Crystal record: Ti4PbSn (P-6m2)

Ti4PbSn was built from Ti4GaSn (P-6m2) by replacing Ga by Pb.

The geometry is from r2SCAN (VASP, 450 eV cutoff) under symmetry constraints. Values from PBEsol (VASP), the machine-learned potential SevenNet-0 and LAK (VASP) follow a separate relaxation.

Computing times, on virtual CPUs of a shared Intel Xeon server
Method | k-points | One run
r2SCAN (VASP) | 10×10×7 | 4.3 min on 1 CPU
PBEsol (VASP) | 10×10×7 | 95 s on 1 CPU
LAK (VASP) | 10×10×7 | 3.7 min on 1 CPU
SevenNet-0 | n/a | under 1 s on 1 CPU
One run is the wall time to compute the 6-atom cell from scratch, at fixed geometry with those k-points, plus any analysis of its bands, orbitals and charges, which differs between methods.

Optical values are for the mean permittivity over polarisations, from direct transitions, broadened by 0.1 eV or more, and lack excitons, local fields and phonons. They have a k-mesh of their own (16×16×12), which can leave them a few per cent off. Free electrons have Gaussian fillings of 0.2 eV here, and an assumed damping of 0.1 eV. In tests on known metals, the reflectance of orange or red light was typically 5 points off, but up to 30 in coloured ones such as copper and gold. In tests on known crystals, the index and extinction at 193 nm were typically 0.1 off, and at times 0.6. The density of states is a broadened average over interpolated bands, and can be 20% or more from the value at the Fermi level itself.

The crystal is hexagonal, P-6m2 (No. 187), with a = 4.771 Å, c = 5.660 Å. Its sites are Ti 1a (0, 0, 0), 1d (1/3, 2/3, 1/2), 2i (2/3, 1/3, 0.246); Pb 1b (0, 0, 1/2); Sn 1c (1/3, 2/3, 0).

At 0 K, SevenNet-0 finds no imaginary vibration in a supercell of 48 atoms.

Property | r2SCAN | PBEsol | SevenNet-0 | LAK
Formation energy (eV/atom) | −0.244 | −0.248 | −0.245 | −0.083
Volume per atom (Å³) | 18.60 | 18.09 | 18.90 | 19.25
Reflectance at 589 nm (%) | 52.5 | 53.4 | n/a | n/a
Refractive index at 589 nm | 3.30 | 3.12 | n/a | n/a
Extinction coefficient at 193 nm | 2.90 | 2.93 | n/a | n/a
Bulk modulus (GPa) | n/a | n/a | 105 | n/a
Density of states at E_F (states/eV per atom) | 0.55 | 0.70 | n/a | 0.53

It has no band gap in r2SCAN, and the states at the Fermi level are mainly Ti d.